Relaxed structures from a DFT study of interstitial W in Ga2O3 (C2/m)

They can include metastable forms and reference structures, such as a clean host or a free molecule. Learned potentials proposed many of the starting structures, and made any amorphous part.

A periodic cell (Ga32O48W, charge +5, atomic moments summing to 1 μB), relaxed in r2SCAN:
81
Lattice="7.5168 1.5199 -5.6385 -6.1282 7.5993 -0.0024 4.7396 7.5993 5.6432" pbc="T T T"
O 3.363 6.084 -5.261
Ga 5.295 3.012 -4.574
Ga 5.183 5.999 -4.505
O 7.199 3.127 -4.308
O 1.131 7.631 -4.323
Ga 2.002 9.202 -3.957
Ga 2 6.074 -3.906
O 4.902 7.601 -3.475
O 5.002 1.467 -3.422
O 4.905 4.507 -3.412
O 2.619 2.96 -2.255
O 2.616 6.086 -2.18
O 2.612 9.185 -2.243
O 2.515 12.225 -2.231
O 8.55 7.611 -2.106
Ga 5.516 4.488 -1.698
Ga 5.517 7.615 -1.748
Ga -0.69 9.053 -1.651
Ga 5.445 10.678 -1.642
O 6.415 9.155 -1.385
O 6.484 12.199 -1.436
O 0.358 4.636 -1.283
O 6.386 6.059 -1.331
O 0.345 7.513 -1.282
O 0.319 10.564 -1.346
Ga 2.331 4.477 -1.185
Ga 2.336 7.691 -1.153
Ga 2.221 10.68 -1.08
Ga 2.217 1.535 -1.025
Ga 8.285 6.069 -0.975
Ga 8.289 9.156 -0.995
O 4.146 4.54 -0.378
O -1.947 6.086 -0.373
O 4.154 7.604 -0.394
O 10.209 9.16 -0.354
O 4.097 10.646 -0.357
O 4.084 13.671 -0.396
O -2.05 9.081 -0.344
W 0.005 6.084 -0.009
O 2.052 3.084 0.328
O 8.16 10.644 0.345
O 2.047 12.132 0.344
O 1.954 6.08 0.357
O -4.144 7.626 0.362
O 8.171 7.621 0.388
O 2.051 9.075 0.35
Ga 4.3 6.087 0.739
Ga 3.89 9.175 1.035
Ga -2.218 10.63 1.012
Ga 3.969 12.137 0.981
Ga 3.969 15.224 0.967
Ga -2.328 7.688 1.17
O -0.342 4.657 1.265
O -0.354 7.53 1.267
O 5.962 6.049 1.447
O 5.772 9.09 1.426
O -0.337 10.608 1.415
O 5.842 12.133 1.375
Ga 0.692 3.117 1.635
Ga 0.678 9.062 1.636
Ga 6.812 10.61 1.632
Ga 0.733 12.059 1.637
Ga 6.845 7.642 1.657
O 3.708 13.68 2.098
O 3.486 4.711 2.169
Ga 2.161 6.099 2.2
O 3.484 7.482 2.183
O -2.618 9.205 2.24
O 3.555 10.674 2.223
O 1.185 9.097 3.401
O 1.252 12.285 3.444
Ga 2.575 13.667 3.427
O 1.251 15.055 3.46
Ga 4.003 7.71 3.989
Ga 4.063 10.705 3.987
Ga -2.107 12.127 3.972
O 5.076 9.159 4.212
O -1.226 13.72 4.179
Ga 0.851 10.594 4.59
Ga 0.434 13.679 4.89
O 2.69 10.696 5.274

A periodic cell (Ga32O48W, charge +4, atomic moments summing to 1.9 μB), relaxed in r2SCAN:
81
Lattice="7.5168 1.5199 -5.6385 -6.1282 7.5993 -0.0024 4.7396 7.5993 5.6432" pbc="T T T"
O 3.442 6.072 -5.271
Ga 5.663 3.061 -4.917
Ga 5.282 6.146 -4.595
O 7.329 3.03 -4.191
O 1.054 7.595 -4.214
Ga 2.055 6.036 -3.999
Ga 2.119 9.05 -3.989
O 4.867 1.686 -3.459
Ga 3.526 3.078 -3.481
O 4.863 4.465 -3.442
O 4.953 7.646 -3.411
O 2.569 6.078 -2.233
O 8.752 7.543 -2.239
O 2.66 9.262 -2.194
Ga 4.001 10.648 -2.159
O 2.656 12.034 -2.176
O 2.442 3.063 -2.106
Ga -0.716 9.112 -1.665
Ga 5.401 4.675 -1.647
Ga -0.682 6.135 -1.644
Ga 5.469 7.685 -1.647
O 0.293 4.615 -1.376
O 6.47 6.127 -1.423
O 0.355 7.659 -1.436
O 0.188 10.693 -1.444
O 6.51 9.194 -1.308
O 6.513 12.11 -1.314
Ga 8.452 9.07 -1.16
Ga 2.16 1.52 -0.978
Ga 2.166 4.612 -1
Ga 8.351 6.119 -1.01
Ga 2.244 7.577 -1.044
Ga 1.855 10.659 -0.722
O 4.086 4.611 -0.353
O -2.024 6.107 -0.351
O 4.082 7.652 -0.371
O -2.039 9.129 -0.387
O 10.291 9.096 -0.371
O 4.08 10.656 -0.304
O 4.086 13.665 -0.346
W 6.153 10.657 0.002
O 2.029 6.094 0.349
O 8.194 10.664 0.313
O 2.041 3.074 0.385
O -4.084 7.592 0.352
O 8.181 7.654 0.351
O 1.965 9.118 0.387
O 1.973 12.221 0.378
Ga -2.161 7.591 0.992
Ga -2.158 10.683 0.974
Ga 3.913 15.201 1.02
Ga 3.909 6.076 1.065
Ga 3.804 9.068 1.144
Ga 3.814 12.253 1.168
O 5.747 9.21 1.315
O -0.255 10.685 1.332
O 5.755 12.122 1.308
O -0.348 4.544 1.437
O 5.809 6.177 1.351
O -0.287 7.588 1.377
Ga 0.689 6.068 1.644
Ga 6.805 7.704 1.647
Ga 0.72 3.089 1.666
Ga 0.618 9.125 1.748
Ga 0.619 12.257 1.706
O -2.436 9.138 2.102
O 3.61 4.529 2.218
O 3.504 7.559 2.23
O 3.479 10.665 2.194
O 3.512 13.778 2.246
O 1.273 9.137 3.449
O 1.239 12.236 3.417
O 1.131 15.271 3.422
Ga 4.126 7.54 3.939
Ga 4.127 10.677 3.9
Ga -2.058 12.095 3.991
O 4.997 9.114 4.313
O -1.064 13.621 4.292
Ga 0.939 10.729 4.508
Ga 0.834 13.725 4.576
O 2.783 10.684 5.259

A periodic cell (Ga32O48W, charge +5, net moment 1 μB), relaxed in DD-RSH-CAM:
81
Lattice="7.5168 1.5199 -5.6385 -6.1282 7.5993 -0.0024 4.7396 7.5993 5.6432" pbc="T T T"
O 3.455 6.036 -5.269
Ga 5.689 3.05 -4.9
Ga 5.286 6.144 -4.61
O 7.35 3.015 -4.223
O 1.062 7.583 -4.237
Ga 2.056 6.031 -4.01
Ga 2.116 9.036 -4.015
O 4.886 1.69 -3.459
Ga 3.565 3.057 -3.422
O 4.884 4.421 -3.446
O 5.006 7.63 -3.415
O 2.511 6.06 -2.239
O 8.683 7.531 -2.246
O 2.629 9.266 -2.21
Ga 3.946 10.631 -2.232
O 2.626 11.998 -2.196
O 2.454 3.054 -2.093
Ga -0.716 9.092 -1.655
Ga 5.397 4.653 -1.64
Ga -0.67 6.117 -1.642
Ga 5.462 7.659 -1.644
Ga 5.455 13.619 -1.639
O 0.282 4.591 -1.376
O 6.454 6.104 -1.418
O 0.344 7.646 -1.427
O 0.163 10.674 -1.433
O 6.485 9.186 -1.253
Ga 8.448 9.035 -1.169
O 6.471 12.078 -1.249
Ga 2.162 1.506 -0.983
Ga 2.16 4.599 -0.993
Ga 8.339 6.099 -1.021
Ga 2.231 7.547 -1.045
Ga 1.822 10.639 -0.754
O 4.076 4.596 -0.363
O -2.039 6.091 -0.38
O 4.063 7.655 -0.386
O -2.051 9.109 -0.404
O 10.262 9.116 -0.379
O 4.199 10.644 -0.408
O 4.065 13.647 -0.363
W 6.128 10.643 -0.009
O -4.076 7.574 0.348
O 2.05 3.06 0.391
O 2.039 6.08 0.364
O 8.194 7.639 0.352
O 1.987 9.141 0.386
O 8.062 10.643 0.396
O 1.995 12.171 0.367
Ga -2.16 7.572 0.979
Ga -2.162 10.663 0.969
Ga 3.918 15.187 1.009
Ga 3.92 6.048 1.068
Ga 3.802 9.042 1.126
O 5.79 9.212 1.239
O 5.777 12.101 1.241
Ga 3.812 12.251 1.156
O 5.826 6.152 1.323
O -0.256 10.659 1.314
O -0.345 4.524 1.411
O -0.281 7.578 1.361
Ga 0.713 3.076 1.639
Ga 0.67 6.052 1.625
Ga 6.803 7.67 1.628
Ga 0.604 9.112 1.734
Ga 0.607 12.225 1.675
O -2.453 9.116 2.082
O 3.673 4.511 2.224
O 3.587 7.556 2.222
O 3.571 10.647 2.156
O 3.575 13.754 2.234
O 1.154 12.215 3.405
O 1.069 15.258 3.404
O 1.17 9.121 3.471
Ga 4.137 10.656 3.893
Ga 4.134 7.545 3.952
O 4.997 9.11 4.312
O -1.085 13.618 4.304
Ga 0.942 10.728 4.498
Ga 0.82 13.721 4.56
O 2.754 10.628 5.24

A periodic cell (Ga32O48W, charge +5, atomic moments summing to 1 μB), relaxed in r2SCAN:
81
Lattice="7.5168 1.5199 -5.6385 -6.1282 7.5993 -0.0024 4.7396 7.5993 5.6432" pbc="T T T"
O 3.438 6.043 -5.274
Ga 5.277 3.076 -4.592
Ga 5.35 6.031 -4.642
O 7.162 2.992 -4.197
O 1.221 7.558 -4.167
Ga 8.202 4.514 -3.995
Ga 2.128 5.975 -3.98
Ga 2.112 9.146 -3.974
O 5.118 7.586 -3.53
O 4.868 1.386 -3.444
O 4.939 4.572 -3.399
O 2.577 3.016 -2.221
O 2.66 6.206 -2.176
Ga 3.997 7.583 -2.199
O 8.732 7.594 -2.167
O 2.658 8.962 -2.168
O 2.618 12.072 -2.239
Ga -0.716 6.043 -1.653
Ga 5.45 4.61 -1.634
Ga -0.73 9.211 -1.639
Ga 5.436 10.566 -1.635
O 0.178 7.628 -1.454
O 0.359 4.596 -1.425
O 0.338 10.663 -1.417
O 6.475 6.144 -1.269
O 6.46 9.021 -1.269
O 6.443 12.077 -1.326
Ga 8.451 5.99 -1.165
Ga 8.463 9.193 -1.132
Ga 2.164 1.553 -0.983
Ga 2.243 4.512 -1.025
Ga 2.219 10.644 -1.01
Ga 1.845 7.589 -0.757
O -2.045 6.063 -0.39
O -2.05 9.142 -0.355
O 10.281 9.114 -0.369
O 4.137 13.655 -0.354
O 4.082 4.603 -0.339
O 4.168 7.598 -0.35
O 4.078 10.595 -0.325
W 6.124 7.594 0.017
O 2.047 12.198 0.343
O 2.037 3.032 0.364
O 1.975 6.073 0.393
O -4.082 7.603 0.395
O 8.08 7.596 0.376
O 1.988 9.136 0.374
O 8.174 10.585 0.364
Ga 4.299 15.2 0.774
Ga -2.16 7.612 0.971
Ga 3.909 12.146 1.026
Ga -2.22 10.606 1.079
Ga 3.789 5.996 1.161
Ga 3.798 9.205 1.187
O 5.79 6.164 1.291
O -0.259 7.618 1.312
O 5.775 9.05 1.29
O -0.319 10.708 1.342
O -0.289 4.514 1.375
O 5.791 12.128 1.436
Ga 0.599 6.06 1.742
Ga 0.613 9.183 1.69
Ga 6.806 10.582 1.659
Ga 0.689 12.218 1.652
O 3.52 7.598 2.189
O -2.512 9.055 2.227
O 3.478 13.826 2.184
Ga 2.148 15.21 2.222
O 3.521 4.501 2.251
O 3.508 10.722 2.259
O 1.214 9.163 3.408
O 1.119 12.209 3.426
O 1.005 15.2 3.537
Ga 4.137 7.609 3.915
Ga 4.056 10.676 4.016
Ga -2.008 12.083 3.967
O 5.026 9.154 4.283
O -1.134 13.65 4.344
Ga 0.829 10.659 4.573
Ga 0.772 13.653 4.679
O 2.702 10.632 5.294
